CsIBr6 (R-3m)

This crystal was derived from CsICl6 (R-3m) by replacing Cl by Br.

How was it computed?
We optimised the atoms and lattice with plane-wave r2SCAN in our DFT code, keeping the symmetry. We then ran the hybrid HSE06 (our DFT code) on the result. For comparison we relaxed it with PBEsol (our DFT code).

Computing times, on virtual CPUs of a shared AMD EPYC server
Method | k-points | One run
r2SCAN (our DFT code) | 4×4×4 | 30 s on 1 CPU
PBEsol (our DFT code) | 4×4×4 | 18 s on 1 CPU
r2SCAN+D3(BJ)-ATM (our DFT code) | 4×4×4 | 15 s on 1 CPU
HSE06 (our DFT code) | 2×2×2 | 37 s on 1 CPU
HISS+SOC (our DFT code) | 2×2×2 | 90 s on 2 CPUs
One run is the wall time to compute the 8-atom cell from scratch, at fixed geometry with those k-points, plus any analysis of its bands, orbitals and charges, which differs between methods.

A machine-learned potential finds that this structure, once disturbed, distorts and gains at least 20 meV per atom. Spin-orbit coupling is left out of the properties listed below, though the crystal holds I. The formation energy's elemental references include the Br2 molecule and the I2 molecule.

Where are the atoms?
data_CsIBr6
_symmetry_space_group_name_H-M 'R-3m'
_symmetry_Int_Tables_number 166
_cell_length_a 10.707
_cell_length_b 10.707
_cell_length_c 9.231
_cell_angle_alpha 90
_cell_angle_beta 90
_cell_angle_gamma 120
loop_
_atom_site_label
_atom_site_fract_x
_atom_site_fract_y
_atom_site_fract_z
Br1 0.4321 0.2161 0.0047
I1 0 0 0.5
Cs1 0 0 0

I has 6 Br at 2.69 Å.

What does the calculation predict?
Property | r2SCAN | HSE06 | PBEsol
Band gap (eV) | 1.48 | 1.92 | 1.02
Formation energy (eV/atom) | −0.671 | n/a | −0.657
Volume per atom (Å³) | 38.19 | n/a | 35.86
Mean static permittivity | 10.7 | n/a | n/a
Bulk modulus (GPa) | n/a | n/a | 10
Harmonic-mean hole mass (m_e) | 1.57 | n/a | 1.45

In r2SCAN the gap is indirect; the valence edge is mainly Br p; the conduction edge is mainly Br p and I p. The machine-learned potential SevenNet-l3i5 disagrees on the volume per atom, giving 43.71 Å³. LDA in the program VASP disagrees on the volume per atom, giving 32.95 Å³.

What is known of its stability?
At 0 K, r2SCAN finds a vibration that is very soft or unstable.